Tetragonal SrCa2LaRh from first principles

SrCa2LaRh was built from SrCa2LaNi (P4/mmm) by replacing Ni by Rh.

How was it computed?
The geometry is from r2SCAN (our DFT code, 500 eV cutoff) under symmetry constraints. Values from the hybrid HSE06 (our DFT code) follow a separate relaxation.

Computing times, on virtual CPUs of a shared AMD EPYC server
Method | k-points | One run
r2SCAN (our DFT code) | 7×7×7 | 37 s on 1 CPU
MS-B86bl (VASP) | 7×7×7 | not given
r2SCAN+rVV10 (our DFT code) | 7×7×7 | 28 s on 1 CPU
HISS (our DFT code) | 6×6×6 | 61 s on 4 CPUs
HSE06 (our DFT code) | 6×6×6 | 52 s on 4 CPUs
PBEsol+DMFT (w2dynamics) | 6×6×6 | not given
One run is the wall time to compute the 5-atom cell from scratch, at fixed geometry with those k-points, plus any analysis of its bands, orbitals and charges, which differs between methods. DMFT's k-points and times are for primitive cells, which can have fewer atoms, and one run covers its bands and all the iterations of its loop.

The plasma energy is the unscreened one, from the bands' slopes on the Fermi surface, which was sampled on a fine grid of its own, and not on the k-mesh. It is not the plasmon's energy, which is shifted by transitions between bands. Among metals that have been measured, Drude fits to optical data mostly come within 10% of such values for simple and noble metals. They are up to about 40% lower for transition metals and their compounds, and lower still for strongly correlated ones. The mean over directions is a root mean square. The product ρλ of resistivity and mean free path follows from the Fermi surface alone, which was sampled on a fine grid of its own, and not on the k-mesh. It assumes one mean free path λ for all electrons, and gives neither ρ nor λ by itself. The smaller it is, the less resistivity a thin film's or wire's surfaces add. As a guide to real films it is rough: among metals that have been measured, fits to resistivity against thickness match it for some, and are larger for most, at times tenfold. The mean over directions is a harmonic one. HSE06 tends to make a metal's bands too wide and its moments too large, so a GGA is often nearer to measurement.

Where are the atoms?
data_SrCa2LaRh
_symmetry_space_group_name_H-M 'P4/mmm'
_symmetry_Int_Tables_number 123
_cell_length_a 5.824
_cell_length_b 5.824
_cell_length_c 5.463
_cell_angle_alpha 90
_cell_angle_beta 90
_cell_angle_gamma 90
loop_
_atom_site_label
_atom_site_fract_x
_atom_site_fract_y
_atom_site_fract_z
Ca1 0 0.5 0.5
Rh1 0.5 0.5 0.5
Sr1 0 0 0
La1 0.5 0.5 0

What is known of its stability?
At 0 K, PBEsol in our DFT code finds an imaginary vibration in a supercell of 40 atoms, which may only come from too few k-points, though HSE06 finds no imaginary vibration at the zone centre.

What does the calculation predict?
Property | Method and value
Formation energy (eV/atom) | r2SCAN gives −0.302, HSE06 gives −0.339
Volume per atom (Å³) | r2SCAN gives 37.06, HSE06 gives 37.46
Drude plasma energy (mean over directions), in eV | r2SCAN gives 2.89
Resistivity times mean free path, ρλ (mean over directions), in 10⁻¹⁶ Ω m² | r2SCAN gives 24.2

It has no band gap in r2SCAN. It has none in HISS or HSE06 either. LDA in the program VASP disagrees on the volume per atom, giving 33.82 Å³. Dynamical mean-field theory (PBEsol+DMFT in w2dynamics; U = 4.5 eV and J = 0.67 eV on Rh d; no 4f states) describes the paramagnet at 600 K. Such results depend on U and J. The paramagnet is a Fermi liquid. It has a mass enhancement of 1.0 and no large unscreened d moment.